Relaxed structures: ZrNbN2

The Zr and Nb atoms of ZrNbN2 were arranged in different patterns on the sites that they share. All patterns used one cell of 16 atoms with 8 of these sites, and the atoms and the lattice relaxed.

ZrNbN2 (Pmma), relaxed in r2SCAN (VASP):
{"group": "Pmma", "cell": {"a": 5.53, "b": 3.076, "c": 5.331}, "sites": [["N", "2a", 0, 0, 0], ["N", "2d", 0, 0.5, 0.5], ["Nb", "2e", 0.25, 0, 0.6661], ["Zr", "2f", 0.25, 0.5, 0.1676]]}

ZrNbN2 (P-1), relaxed in r2SCAN (VASP):
{"group": "P-1", "cell": {"a": 3.073, "b": 5.336, "c": 6.316, "alpha": 114.85, "beta": 104.06, "gamma": 90.0}, "sites": [["N", "1b", 0, 0, 0.5], ["N", "1h", 0.5, 0.5, 0.5], ["N", "2i", 0.2519, 0.2389, 0.0037], ["Nb", "2i", 0.1248, 0.7907, 0.7493], ["Zr", "2i", 0.3742, 0.7097, 0.2486]]}

ZrNbN2 (P-1), relaxed in PBEsol (Quantum ESPRESSO):
{"group": "P-1", "cell": {"a": 3.055, "b": 5.301, "c": 6.255, "alpha": 114.96, "beta": 104.11, "gamma": 90.01}, "sites": [["N", "1b", 0, 0, 0.5], ["N", "1h", 0.5, 0.5, 0.5], ["N", "2i", 0.2522, 0.2385, 0.0042], ["Nb", "2i", 0.1245, 0.7911, 0.7486], ["Zr", "2i", 0.3739, 0.7094, 0.2481]]}

ZrNbN2 (Amm2), relaxed in r2SCAN (VASP):
{"group": "Amm2", "cell": {"a": 5.573, "b": 3.061, "c": 5.299}, "sites": [["N", "4c", 0.2394, 0, 0], ["Nb", "2a", 0, 0, 0.6668], ["Zr", "2b", 0.5, 0, 0.3331]]}

ZrNbN2 (Amm2), relaxed in PBEsol (Quantum ESPRESSO):
{"group": "Amm2", "cell": {"a": 5.513, "b": 3.042, "c": 5.267}, "sites": [["N", "4c", 0.2396, 0, 0], ["Nb", "2a", 0, 0, 0.6668], ["Zr", "2b", 0.5, 0, 0.3331]]}

ZrNbN2 (Pmmn), relaxed in r2SCAN (VASP):
{"group": "Pmmn", "origin": 2, "cell": {"a": 3.071, "b": 5.524, "c": 5.336}, "sites": [["N", "4e", 0.25, 0.0025, 0.2409], ["Nb", "2b", 0.25, 0.75, 0.9175], ["Zr", "2a", 0.25, 0.25, 0.5865]]}

ZrNbN2 (Pmmn), relaxed in PBEsol (Quantum ESPRESSO):
{"group": "Pmmn", "origin": 2, "cell": {"a": 3.052, "b": 5.464, "c": 5.303}, "sites": [["N", "4e", 0.25, 0.0028, 0.2405], ["Nb", "2b", 0.25, 0.75, 0.9177], ["Zr", "2a", 0.25, 0.25, 0.586]]}
